Ta3NbSi4C8 (P3m1)

The starting structure is that of SiC (P6_3mc), with 3/8 of the Si replaced by Ta and 1/8 of the Si replaced by Nb in one ordered arrangement.

How was it computed?
VASP relaxed the cell in r2SCAN, with PBE PAW potentials (C, Si, Nb_sv, Ta_pv), a 520 eV cutoff, Gaussian smearing of 0.1 eV. A copy was also relaxed with PBE (VASP) and the machine-learned potential PET-MAD-S 1.6.

Computing times, on virtual CPUs of a shared server
Method | k-points | One run
r2SCAN (VASP) | 11×11×2 | not given
r2SCAN (GPAW) | 11×11×2 | 5.8 min on 6 CPUs
PBE (VASP) | 11×11×2 | not given
SCAN (GPAW) | 11×11×2 | 6.1 min on 6 CPUs
PET-MAD-S 1.6 | n/a | under 1 s on 1 CPU
One run is the wall time to compute the 16-atom cell from scratch, at fixed geometry with those k-points, plus any analysis of its bands, orbitals and charges, which differs between methods.

The density of states is a broadened average over interpolated bands, and can be 20% or more from the value at the Fermi level itself. The formation energy's elemental references include diamond-cubic C.

Where are the atoms?
The crystal is trigonal (P3m1). Its primitive cell in POSCAR format:
Ta3NbSi4C8
1.0
3.2123 0 0
-1.6062 -2.782 0
0 0 -21.927
C Si Nb Ta
8 4 1 3
Direct
0 0 0.6303
0.3333 0.6667 0.8792
0.6667 0.3333 0.7661
0.6667 0.3333 0.9923
0 0 0.1307
0.3333 0.6667 0.3572
0.6667 0.3333 0.2447
0.6667 0.3333 0.4913
0.3333 0.6667 0.7906
0.6667 0.3333 0.9049
0.3333 0.6667 0.2719
0.6667 0.3333 0.1572
0 0 0.5337
0.6667 0.3333 0.6664
0 0 0.0327
0.6667 0.3333 0.3988

What is known of its stability?
At 0 K, PET-MAD-S 1.6 finds no imaginary vibration in a supercell of 64 atoms.

What does the calculation predict?
Method | Formation energy (eV/atom) | Bulk modulus (GPa) | Density of states within 0.4 eV of E_F (states/eV per atom)
r2SCAN | −0.109 | n/a | 0.22
PBE | −0.022 | n/a | 0.25
PET-MAD-S 1.6 | −0.115 | 210 | n/a